Relaxed structures: Ca2SnO4

In Ca2SnO4, one Sn atom in 4 was replaced by Zn, Se or Pd. All runs used one cell of 28 atoms, in which the atoms and the lattice relaxed.

Ca2SnO4 (Pbam), relaxed in CAM-B3LYP:
{"group": "Pbam", "cell": {"a": 5.73, "b": 9.762, "c": 3.263}, "sites": [["Ca", "4g", 0.0686, 0.3185, 0], ["O", "4g", 0.2263, 0.0476, 0], ["O", "4h", 0.1357, 0.809, 0.5], ["Sn", "2b", 0, 0, 0.5]]}

Zn substituting for Sn in Ca2SnO4 (Pbam), 1 in 4, spin-polarized, relaxed in r2SCAN:
{"group": "C2/m", "cell": {"a": 11.537, "b": 6.549, "c": 9.559, "beta": 90.84}, "sites": [["Ca", "8j", 0.0374, 0.252, 0.6866], ["Ca", "8j", 0.2106, 0.2508, 0.1799], ["O", "4i", 0.066, 0.5, 0.1863], ["O", "4i", 0.0675, 0, 0.1961], ["O", "4i", 0.183, 0, 0.6946], ["O", "4i", 0.1842, 0.5, 0.6953], ["O", "8j", 0.1138, 0.2427, 0.9497], ["O", "8j", 0.1366, 0.2522, 0.4497], ["Sn", "2a", 0, 0, 0], ["Sn", "4i", 0.2491, 0, 0.4989], ["Zn", "2b", 0, 0.5, 0]]}

Zn substituting for Sn in Ca2SnO4 (Pbam), 1 in 4, spin-polarized, relaxed in PBEsol:
{"group": "C2/m", "cell": {"a": 11.504, "b": 6.539, "c": 9.497, "beta": 91.03}, "sites": [["Ca", "8j", 0.0379, 0.2518, 0.6874], ["Ca", "8j", 0.2105, 0.251, 0.1785], ["O", "4i", 0.0661, 0.5, 0.1869], ["O", "4i", 0.0684, 0, 0.1985], ["O", "4i", 0.1828, 0, 0.6958], ["O", "4i", 0.1838, 0.5, 0.6974], ["O", "8j", 0.1145, 0.2427, 0.9491], ["O", "8j", 0.1355, 0.2528, 0.4494], ["Sn", "2a", 0, 0, 0], ["Sn", "4i", 0.249, 0, 0.4985], ["Zn", "2b", 0, 0.5, 0]]}

Zn substituting for Sn in Ca2SnO4 (Pbam), 1 in 4, spin-polarized, relaxed in r2SCAN+rVV10:
{"group": "C2/m", "cell": {"a": 11.502, "b": 6.528, "c": 9.517, "beta": 90.8}, "sites": [["Ca", "8j", 0.0374, 0.2522, 0.6863], ["Ca", "8j", 0.2107, 0.2509, 0.1796], ["O", "4i", 0.0662, 0.5, 0.187], ["O", "4i", 0.0677, 0, 0.1966], ["O", "4i", 0.1828, 0, 0.6953], ["O", "4i", 0.1842, 0.5, 0.6958], ["O", "8j", 0.1137, 0.2438, 0.9495], ["O", "8j", 0.1363, 0.2523, 0.4497], ["Sn", "2a", 0, 0, 0], ["Sn", "4i", 0.249, 0, 0.4989], ["Zn", "2b", 0, 0.5, 0]]}

Zn substituting for Sn in Ca2SnO4 (Pbam), 1 in 4, spin-polarized, relaxed in HSE06:
{"group": "C2/m", "cell": {"a": 11.536, "b": 6.551, "c": 9.595, "beta": 90.93}, "sites": [["Ca", "8j", 0.0378, 0.2514, 0.686], ["Ca", "8j", 0.2099, 0.251, 0.1815], ["O", "4i", 0.065, 0.5, 0.1856], ["O", "4i", 0.0665, 0, 0.1955], ["O", "4i", 0.1838, 0, 0.6928], ["O", "4i", 0.1843, 0.5, 0.6943], ["O", "8j", 0.1151, 0.2378, 0.951], ["O", "8j", 0.137, 0.252, 0.4502], ["Sn", "2a", 0, 0, 0], ["Sn", "4i", 0.2492, 0, 0.4988], ["Zn", "2b", 0, 0.5, 0]]}

Zn substituting for Sn in Ca2SnO4 (Pbam), 1 in 4, spin-polarized, relaxed in CAM-B3LYP:
{"group": "C2/m", "cell": {"a": 11.505, "b": 6.539, "c": 9.624, "beta": 90.84}, "sites": [["Ca", "8j", 0.0368, 0.2519, 0.6857], ["Ca", "8j", 0.2111, 0.2511, 0.1811], ["O", "4i", 0.0656, 0.5, 0.1858], ["O", "4i", 0.0669, 0, 0.1937], ["O", "4i", 0.1833, 0, 0.6928], ["O", "4i", 0.1843, 0.5, 0.6932], ["O", "8j", 0.1137, 0.2433, 0.9514], ["O", "8j", 0.1371, 0.2517, 0.4503], ["Sn", "2a", 0, 0, 0], ["Sn", "4i", 0.2491, 0, 0.4993], ["Zn", "2b", 0, 0.5, 0]]}

Se substituting for Sn in Ca2SnO4 (Pbam), 1 in 4, relaxed in r2SCAN:
{"group": "C2", "cell": {"a": 11.539, "b": 6.576, "c": 9.69, "beta": 90.5}, "sites": [["Ca", "4c", 0.0365, 0.5041, 0.1789], ["Ca", "4c", 0.0373, 0.0042, 0.1839], ["Ca", "4c", 0.2116, 0.0036, 0.6777], ["Ca", "4c", 0.2121, 0.5019, 0.6869], ["O", "4c", 0.064, 0.7521, 0.6947], ["O", "4c", 0.0656, 0.2628, 0.6913], ["O", "4c", 0.1022, 0.4818, 0.4533], ["O", "4c", 0.1354, 0.9558, 0.4535], ["O", "4c", 0.1358, 0.0037, 0.9517], ["O", "4c", 0.137, 0.5024, 0.9505], ["O", "4c", 0.1831, 0.75, 0.1911], ["O", "4c", 0.1833, 0.2549, 0.1939], ["Se", "2b", 0, 0.2897, 0.5], ["Sn", "2b", 0, 0.7746, 0.5], ["Sn", "4c", 0.2499, 0.7529, 0.9992]]}

Se substituting for Sn in Ca2SnO4 (Pbam), 1 in 4, relaxed in PBEsol:
{"group": "C2", "cell": {"a": 11.495, "b": 6.557, "c": 9.633, "beta": 90.48}, "sites": [["Ca", "4c", 0.0367, 0.5031, 0.1797], ["Ca", "4c", 0.0376, 0.0039, 0.1842], ["Ca", "4c", 0.2113, 0.0027, 0.6781], ["Ca", "4c", 0.212, 0.5011, 0.6859], ["O", "4c", 0.0652, 0.7516, 0.6959], ["O", "4c", 0.066, 0.2605, 0.6924], ["O", "4c", 0.1038, 0.4833, 0.453], ["O", "4c", 0.1322, 0.9665, 0.453], ["O", "4c", 0.1348, 0.003, 0.9515], ["O", "4c", 0.1359, 0.5018, 0.9504], ["O", "4c", 0.1826, 0.7497, 0.1936], ["O", "4c", 0.1831, 0.2541, 0.1955], ["Se", "2b", 0, 0.2847, 0.5], ["Sn", "2b", 0, 0.7728, 0.5], ["Sn", "4c", 0.2498, 0.7523, 0.9994]]}

Se substituting for Sn in Ca2SnO4 (Pbam), 1 in 4, relaxed in r2SCAN+rVV10:
{"group": "C2", "cell": {"a": 11.508, "b": 6.554, "c": 9.644, "beta": 90.5}, "sites": [["Ca", "4c", 0.0365, 0.504, 0.1789], ["Ca", "4c", 0.0373, 0.0041, 0.184], ["Ca", "4c", 0.2119, 0.0038, 0.6775], ["Ca", "4c", 0.212, 0.5022, 0.6867], ["O", "4c", 0.0644, 0.7519, 0.6951], ["O", "4c", 0.0657, 0.2622, 0.6916], ["O", "4c", 0.1025, 0.4819, 0.453], ["O", "4c", 0.1348, 0.9574, 0.453], ["O", "4c", 0.1356, 0.0037, 0.9515], ["O", "4c", 0.1368, 0.5023, 0.9502], ["O", "4c", 0.183, 0.7499, 0.1917], ["O", "4c", 0.1832, 0.2549, 0.1945], ["Se", "2b", 0, 0.2881, 0.5], ["Sn", "2b", 0, 0.7737, 0.5], ["Sn", "4c", 0.2499, 0.7529, 0.9992]]}

Se substituting for Sn in Ca2SnO4 (Pbam), 1 in 4, relaxed in HSE06:
{"group": "C2", "cell": {"a": 11.53, "b": 6.57, "c": 9.716, "beta": 90.53}, "sites": [["Ca", "4c", 0.0364, 0.5045, 0.1789], ["Ca", "4c", 0.0372, 0.0045, 0.1836], ["Ca", "4c", 0.2115, 0.0037, 0.6776], ["Ca", "4c", 0.2122, 0.5018, 0.6869], ["O", "4c", 0.0633, 0.7524, 0.6939], ["O", "4c", 0.0648, 0.2645, 0.6893], ["O", "4c", 0.1013, 0.4798, 0.4541], ["O", "4c", 0.1361, 0.004, 0.9524], ["O", "4c", 0.1367, 0.9522, 0.4546], ["O", "4c", 0.1374, 0.5026, 0.9511], ["O", "4c", 0.1834, 0.7501, 0.1899], ["O", "4c", 0.1836, 0.255, 0.1929], ["Se", "2b", 0, 0.2914, 0.5], ["Sn", "2b", 0, 0.7762, 0.5], ["Sn", "4c", 0.2499, 0.7532, 0.9992]]}

Se substituting for Sn in Ca2SnO4 (Pbam), 1 in 4, relaxed in CAM-B3LYP:
{"group": "C2", "cell": {"a": 11.515, "b": 6.579, "c": 9.74, "beta": 90.47}, "sites": [["Ca", "4c", 0.0357, 0.5047, 0.1787], ["Ca", "4c", 0.0362, 0.0047, 0.1832], ["Ca", "4c", 0.2126, 0.0038, 0.677], ["Ca", "4c", 0.2129, 0.5019, 0.6875], ["O", "4c", 0.0634, 0.7524, 0.6931], ["O", "4c", 0.0653, 0.2648, 0.6887], ["O", "4c", 0.101, 0.4794, 0.4541], ["O", "4c", 0.1363, 0.0041, 0.9526], ["O", "4c", 0.1371, 0.9506, 0.4548], ["O", "4c", 0.1377, 0.5027, 0.9511], ["O", "4c", 0.1831, 0.7501, 0.189], ["O", "4c", 0.1832, 0.2551, 0.1921], ["Se", "2b", 0, 0.2925, 0.5], ["Sn", "2b", 0, 0.7768, 0.5], ["Sn", "4c", 0.2499, 0.7533, 0.9991]]}

Pd substituting for Sn in Ca2SnO4 (Pbam), 1 in 4, relaxed in r2SCAN:
{"group": "C2/m", "cell": {"a": 11.484, "b": 6.496, "c": 9.653, "beta": 90.26}, "sites": [["Ca", "8j", 0.0359, 0.2524, 0.6841], ["Ca", "8j", 0.213, 0.2507, 0.1807], ["O", "4i", 0.0682, 0, 0.1928], ["O", "4i", 0.0687, 0.5, 0.1929], ["O", "4i", 0.1821, 0, 0.6952], ["O", "4i", 0.1838, 0.5, 0.6934], ["O", "8j", 0.1105, 0.257, 0.9518], ["O", "8j", 0.1361, 0.2508, 0.4511], ["Pd", "2b", 0, 0.5, 0], ["Sn", "2a", 0, 0, 0], ["Sn", "4i", 0.2493, 0, 0.5003]]}

Pd substituting for Sn in Ca2SnO4 (Pbam), 1 in 4, relaxed in PBEsol:
{"group": "C2/m", "cell": {"a": 11.445, "b": 6.487, "c": 9.601, "beta": 90.26}, "sites": [["Ca", "8j", 0.0362, 0.2526, 0.6845], ["Ca", "8j", 0.2127, 0.2508, 0.1805], ["O", "4i", 0.0688, 0, 0.1946], ["O", "4i", 0.0688, 0.5, 0.1935], ["O", "4i", 0.1817, 0, 0.6972], ["O", "4i", 0.1836, 0.5, 0.6951], ["O", "8j", 0.1107, 0.2589, 0.9517], ["O", "8j", 0.135, 0.251, 0.4509], ["Pd", "2b", 0, 0.5, 0], ["Sn", "2a", 0, 0, 0], ["Sn", "4i", 0.2492, 0, 0.5003]]}

Pd substituting for Sn in Ca2SnO4 (Pbam), 1 in 4, relaxed in r2SCAN+rVV10:
{"group": "C2/m", "cell": {"a": 11.455, "b": 6.48, "c": 9.605, "beta": 90.24}, "sites": [["Ca", "8j", 0.0359, 0.2524, 0.6839], ["Ca", "8j", 0.2131, 0.2507, 0.1804], ["O", "4i", 0.0683, 0, 0.1934], ["O", "4i", 0.0688, 0.5, 0.1934], ["O", "4i", 0.1819, 0, 0.6959], ["O", "4i", 0.1838, 0.5, 0.694], ["O", "8j", 0.1107, 0.2572, 0.9515], ["O", "8j", 0.1359, 0.2508, 0.4509], ["Pd", "2b", 0, 0.5, 0], ["Sn", "2a", 0, 0, 0], ["Sn", "4i", 0.2493, 0, 0.5003]]}

Pd substituting for Sn in Ca2SnO4 (Pbam), 1 in 4, relaxed in HSE06:
{"group": "C2/m", "cell": {"a": 11.461, "b": 6.476, "c": 9.684, "beta": 90.29}, "sites": [["Ca", "8j", 0.0356, 0.2524, 0.6842], ["Ca", "8j", 0.2133, 0.2508, 0.1805], ["O", "4i", 0.068, 0, 0.1917], ["O", "4i", 0.068, 0.5, 0.1909], ["O", "4i", 0.1823, 0, 0.6943], ["O", "4i", 0.1841, 0.5, 0.6924], ["O", "8j", 0.1098, 0.2585, 0.953], ["O", "8j", 0.1363, 0.2508, 0.4518], ["Pd", "2b", 0, 0.5, 0], ["Sn", "2a", 0, 0, 0], ["Sn", "4i", 0.2493, 0, 0.5003]]}

Pd substituting for Sn in Ca2SnO4 (Pbam), 1 in 4, relaxed in CAM-B3LYP:
{"group": "C2/m", "cell": {"a": 11.445, "b": 6.479, "c": 9.71, "beta": 90.26}, "sites": [["Ca", "8j", 0.0348, 0.2524, 0.6839], ["Ca", "8j", 0.2142, 0.2507, 0.1803], ["O", "4i", 0.0682, 0, 0.1906], ["O", "4i", 0.0683, 0.5, 0.1901], ["O", "4i", 0.1821, 0, 0.6934], ["O", "4i", 0.1838, 0.5, 0.6916], ["O", "8j", 0.1097, 0.2585, 0.9531], ["O", "8j", 0.1365, 0.2507, 0.452], ["Pd", "2b", 0, 0.5, 0], ["Sn", "2a", 0, 0, 0], ["Sn", "4i", 0.2493, 0, 0.5003]]}
